Relaxed structures: Ba2AlTaO6

In Ba2AlTaO6, every Ba atom was replaced by Mg or Pb. Each began in the structure of Ba2AlTaO6, and the atoms and the lattice relaxed within its symmetry.

Pb2AlTaO6 (Fm-3m), held on the lattice of Ba2AlTaO6, relaxed in PBEsol (VASP):
{"group": "Fm-3m", "cell": {"a": 7.966}, "sites": [["Al", "4a", 0, 0, 0], ["O", "24e", 0, 0, 0.2471], ["Pb", "8c", 0.25, 0.25, 0.25], ["Ta", "4b", 0, 0, 0.5]]}
